Crystal record: ScTiP2 (I41/amd)

ScTiP2 was derived from ScHfP2 (I41/amd) by replacing Hf by Ti.

Our DFT code relaxed the cell in r2SCAN, with our DFT code's soft PAW datasets, plane waves to 500 eV, Gaussian smearing of 0.1 eV. A copy was also relaxed with PBEsol (our DFT code) and the machine-learned potential PET-OMAD-S.

Computing times, on virtual CPUs of a shared AMD EPYC server
Method | k-points | One run
r2SCAN (our DFT code) | 10×10×10 | 59 s on 1 CPU
PBEsol (our DFT code) | 10×10×10 | 45 s on 1 CPU
MVS (VASP) | 10×10×10 | not given
r2SCAN+SOC (our DFT code) | 10×10×10 | 61 s on 2 CPUs
HSE06 (our DFT code) | 8×8×8 | 50 s on 8 CPUs
PET-OMAD-S | n/a | under 1 s on 1 CPU
PBEsol+DMFT (w2dynamics) | 8×8×8 | not given
One run is the wall time to compute the 8-atom cell from scratch, at fixed geometry with those k-points, plus any analysis of its bands, orbitals and charges, which differs between methods. DMFT's k-points and times are for primitive cells, which can have fewer atoms, and one run covers its bands and all the iterations of its loop.

The formation energy's elemental references include orthorhombic P. The resistivity is only the part that phonons cause in a perfect, ordered crystal, by the Boltzmann equation with harmonic phonons and no thermal expansion. In tests, half of 74 compounds measured 1.1 to 2 times r2SCAN's value, or 1.2 to 2.1 times PBEsol's, in part from their defects. A quarter measured more, carbides often several times as much, and a few about a third less than was computed. The mean over directions is the inverse of the mean conductivity, and is near a polycrystal's value.

The crystal is tetragonal (I41/amd). Its primitive cell in extended XYZ format, in Å:
8
Lattice="-2.5695 2.5695 5.1436 2.5695 -2.5695 5.1436 2.5695 2.5695 -5.1436" pbc="T T T"
P 0 0 7.767
P 0 2.57 5.092
P 0 2.57 0.052
P 0 0 2.52
Sc 2.57 0 2.572
Sc 0 0 5.144
Ti 0 0 0
Ti 0 2.57 2.572

At 0 K, r2SCAN finds no imaginary vibration in a supercell of 64 atoms.

Formation energy (eV/atom): r2SCAN gives −1.441, PBEsol gives −1.353, PET-OMAD-S gives −1.355
Volume per atom (Å³): r2SCAN gives 16.98, PBEsol gives 16.38, PET-OMAD-S gives 16.29
Resistivity from phonons at 300 K (mean over directions), in μΩ cm: r2SCAN gives 39.3, PBEsol gives 31.7
Bulk modulus (GPa): PBEsol gives 124, PET-OMAD-S gives 116

It has no band gap in r2SCAN, and the states at the Fermi level are mainly Ti d. It has none in HSE06 either. Dynamical mean-field theory (PBEsol+DMFT in w2dynamics; U = 3.7 eV and J = 0.57 eV on Ti d; a static U of 2 eV on P p) describes the paramagnet at 600 K. Such results depend on U and J, and some true Mott insulators stay metals. The paramagnet is a Fermi liquid. It has a mass enhancement of 1.2 and no large unscreened d moment.